Relaxed structures: In4PAs3

Films of In4PAs3 with (010) faces were cut to different thicknesses. Each has the bulk's composition, and bare surfaces. Indices refer to the conventional cell of the ordered crystal (Cm). On the cubic axes of the simpler crystal in which P and As aren't told apart, (010) is of the type {110}. The in-plane lattice was held at the bulk's, and all atoms relaxed.

In4PAs3 (Cm), relaxed in r2SCAN (VASP):
{"group": "Cm", "cell": {"a": 14.204, "b": 4.285, "c": 7.416, "beta": 100.06}, "sites": [["As", "2a", 0.0005, 0, 0.0028], ["As", "2a", 0.2499, 0, 0.7495], ["As", "2a", 0.499, 0, 0.4971], ["In", "2a", 0.0611, 0, 0.6875], ["In", "2a", 0.0672, 0.5, 0.1886], ["In", "2a", 0.3102, 0, 0.4303], ["In", "2a", 0.3114, 0.5, 0.9436], ["P", "2a", 0.2506, 0.5, 0.2507]]}

In4PAs3 (Cm), relaxed in PBEsol (VASP):
{"group": "Cm", "cell": {"a": 14.162, "b": 4.272, "c": 7.391, "beta": 100.08}, "sites": [["As", "2a", 0.0004, 0, 0.0029], ["As", "2a", 0.2499, 0, 0.7494], ["As", "2a", 0.499, 0, 0.4968], ["In", "2a", 0.0611, 0, 0.6875], ["In", "2a", 0.0676, 0.5, 0.1887], ["In", "2a", 0.3101, 0, 0.43], ["In", "2a", 0.3113, 0.5, 0.9439], ["P", "2a", 0.2506, 0.5, 0.2508]]}

The (010) surface of In4PAs3 (Cm), 4.3 Å film, relaxed in r2SCAN (VASP):
16
Lattice="7.4163 0.0013 0 -2.4845 13.9854 0 0 0 15.1361" pbc="T T F"
As 3.896 0.094 6.199
As 1.412 3.63 6.162
As -1.07 7.153 6.193
P 3.885 10.618 6.397
In 3.538 2.494 7.194
In 1.052 6.004 7.218
In -1.447 9.503 7.293
In 3.519 12.954 7.282
In -0.205 2.51 7.843
In 4.761 5.961 7.854
In 2.296 9.487 7.942
In -0.19 12.996 7.918
P 5.128 3.625 8.739
As 0.173 0.16 8.943
As 2.654 7.087 8.937
As 0.17 10.623 8.974

The (010) surface of In4PAs3 (Cm), 4.3 Å film, relaxed in PBEsol (VASP):
16
Lattice="7.3912 0 0 -2.4786 13.9436 0 0 0 15.1361" pbc="T T F"
As 3.886 0.095 6.19
As 1.41 3.621 6.155
As -1.066 7.133 6.183
P 3.872 10.586 6.383
In 3.525 2.485 7.206
In 1.044 5.985 7.229
In -1.447 9.474 7.302
In 3.502 12.91 7.294
In -0.208 2.502 7.834
In 4.741 5.938 7.842
In 2.286 9.457 7.93
In -0.195 12.957 7.907
P 5.112 3.614 8.753
As 2.647 7.067 8.946
As 0.173 0.161 8.953
As 0.171 10.593 8.981

The (010) surface of In4PAs3 (Cm), 6.4 Å film, relaxed in r2SCAN (VASP):
24
Lattice="7.4163 0.0013 0 -2.4845 13.9854 0 0 0 17.2721" pbc="T T F"
As 1.224 3.472 6.236
As 6.104 6.964 6.225
As 1.228 13.983 6.223
P 3.689 10.487 6.336
In 1.039 6.006 6.844
In 3.58 2.527 6.887
In -1.471 9.494 6.865
In 3.542 12.948 6.859
As 0.183 0.13 8.636
In 0.181 2.803 8.636
P 5.12 3.613 8.636
In 5.146 6.212 8.636
As 2.634 7.115 8.636
In 2.694 9.784 8.636
As 0.155 10.616 8.636
In 0.236 13.288 8.636
In 3.58 2.527 10.386
In 1.039 6.006 10.428
In -1.471 9.494 10.407
In 3.542 12.948 10.413
P 3.689 10.487 10.936
As 1.224 3.472 11.036
As 6.104 6.964 11.047
As 1.228 13.983 11.049

The (010) surface of In4PAs3 (Cm), 6.4 Å film, relaxed in PBEsol (VASP):
24
Lattice="7.3912 0 0 -2.4786 13.9436 0 0 0 17.2721" pbc="T T F"
As 1.212 3.456 6.236
As 6.072 6.938 6.224
As 1.217 13.937 6.22
P 3.668 10.449 6.332
In 3.563 2.516 6.909
In 1.026 5.984 6.867
In -1.472 9.463 6.889
In 3.525 12.903 6.882
As 0.193 0.136 8.636
In 0.19 2.804 8.636
P 5.11 3.606 8.636
In 5.14 6.197 8.636
As 2.632 7.1 8.636
In 2.702 9.765 8.636
As 0.165 10.592 8.636
In 0.251 13.26 8.636
In 3.563 2.516 10.363
In 1.026 5.984 10.405
In -1.472 9.463 10.383
In 3.525 12.903 10.391
P 3.668 10.449 10.94
As 1.212 3.456 11.036
As 6.072 6.938 11.048
As 1.217 13.937 11.052

The (010) surface of In4PAs3 (Cm), 8.5 Å film, relaxed in r2SCAN (VASP):
32
Lattice="7.4163 0.0013 0 -2.4845 13.9854 0 0 0 19.4082" pbc="T T F"
As 3.713 0.005 6.173
As 1.228 3.485 6.208
As 6.128 6.97 6.176
P 3.696 10.484 6.34
In 3.515 2.482 7.013
In 1 5.981 6.971
In -1.506 9.451 6.987
In 3.475 12.916 6.981
In 0.073 2.732 8.477
In 5.064 6.147 8.467
In 2.622 9.725 8.531
In 0.114 13.21 8.451
As 0.107 0.085 8.716
P 5.059 3.578 8.695
As 2.594 7.078 8.721
As 0.107 10.572 8.706
As 3.836 0.085 10.687
As 1.35 3.579 10.702
As -1.135 7.078 10.692
P 3.817 10.57 10.713
In 3.865 2.732 10.878
In -1.17 9.725 10.932
In 3.822 13.139 10.942
In 1.356 6.217 10.957
In -0.264 2.458 12.421
In 4.717 5.923 12.427
In 2.272 9.475 12.395
In -0.242 12.973 12.438
P 4.938 3.491 13.069
As 2.47 6.998 13.235
As -0.014 10.478 13.2
As 4.886 13.963 13.232

The (010) surface of In4PAs3 (Cm), 8.5 Å film, relaxed in PBEsol (VASP):
32
Lattice="7.3912 0 0 -2.4786 13.9436 0 0 0 19.4082" pbc="T T F"
As 3.701 0.005 6.172
As 1.221 3.472 6.213
As 6.104 6.946 6.176
P 3.675 10.451 6.343
In 3.495 2.468 7.046
In 0.989 5.958 7.006
In -1.514 9.416 7.018
In 3.455 12.872 7.016
In 0.116 13.173 8.448
In 0.074 2.729 8.481
In 5.052 6.126 8.465
In 2.618 9.699 8.535
As 0.113 0.09 8.732
P 5.046 3.569 8.707
As 2.591 7.059 8.737
As 0.109 10.543 8.716
As 3.83 0.088 10.671
As 1.349 3.572 10.692
As -1.127 7.061 10.676
P 3.806 10.541 10.702
In 3.857 2.727 10.873
In -1.166 9.701 10.928
In 3.812 13.098 10.943
In 1.355 6.201 10.96
In -0.274 2.445 12.39
In 4.694 5.9 12.392
In 2.256 9.44 12.362
In -0.251 12.929 12.402
P 4.914 3.479 13.065
As 2.462 6.977 13.236
As -0.018 10.444 13.195
As 4.865 13.918 13.232

The (010) surface of In4PAs3 (Cm), 10.7 Å film, relaxed in r2SCAN (VASP):
40
Lattice="7.4163 0.0013 0 -2.4845 13.9854 0 0 0 21.5443" pbc="T T F"
As 1.194 3.449 6.228
As 6.072 6.935 6.198
As 1.183 13.965 6.201
P 3.646 10.449 6.358
In 0.966 5.958 6.914
In -1.541 9.43 6.944
In 3.448 12.891 6.93
In 3.497 2.467 6.991
In 0.079 2.729 8.541
In 5.054 6.144 8.534
In 0.12 13.215 8.528
As 0.106 0.081 8.625
As 2.581 7.077 8.628
In 2.611 9.723 8.594
As 0.098 10.57 8.631
P 5.06 3.573 8.658
As 3.8 0.059 10.772
In 3.855 2.72 10.772
As 1.313 3.538 10.772
In 1.312 6.188 10.772
As -1.201 7.035 10.772
In -1.207 9.699 10.772
P 3.769 10.544 10.772
In 3.806 13.123 10.772
As 0.106 0.081 12.919
P 5.06 3.573 12.886
As 2.581 7.077 12.917
In 2.611 9.723 12.95
As 0.098 10.57 12.913
In 0.079 2.729 13.003
In 5.054 6.144 13.01
In 0.12 13.215 13.016
In 3.497 2.467 14.554
In 0.966 5.958 14.631
In -1.541 9.43 14.6
In 3.448 12.891 14.614
P 3.646 10.449 15.186
As 1.194 3.449 15.316
As 6.072 6.935 15.347
As 1.183 13.965 15.343

The (010) surface of In4PAs3 (Cm), 10.7 Å film, relaxed in PBEsol (VASP):
40
Lattice="7.3912 0 0 -2.4786 13.9436 0 0 0 21.5443" pbc="T T F"
As 1.187 3.433 6.239
As 6.044 6.91 6.207
As 1.17 13.922 6.21
P 3.623 10.409 6.367
In 0.952 5.934 6.948
In 3.482 2.455 7.029
In -1.546 9.398 6.98
In 3.422 12.842 6.964
In 5.044 6.126 8.543
In 0.121 13.181 8.537
As 0.108 0.084 8.634
In 0.083 2.725 8.551
As 2.577 7.058 8.638
In 2.607 9.696 8.606
As 0.102 10.544 8.642
P 5.05 3.566 8.671
As 3.789 0.061 10.772
In 3.848 2.714 10.772
As 1.313 3.528 10.772
In 1.309 6.171 10.772
As -1.196 7.018 10.772
In -1.205 9.675 10.772
P 3.757 10.514 10.772
In 3.792 13.083 10.772
As 0.108 0.084 12.91
P 5.05 3.566 12.874
As 2.577 7.058 12.906
In 2.607 9.696 12.938
As 0.102 10.544 12.903
In 0.083 2.725 12.994
In 5.044 6.126 13.001
In 0.121 13.181 13.008
In 3.482 2.455 14.515
In 0.952 5.934 14.596
In -1.546 9.398 14.564
In 3.422 12.842 14.58
P 3.623 10.409 15.177
As 1.187 3.433 15.305
As 6.044 6.91 15.338
As 1.17 13.922 15.335
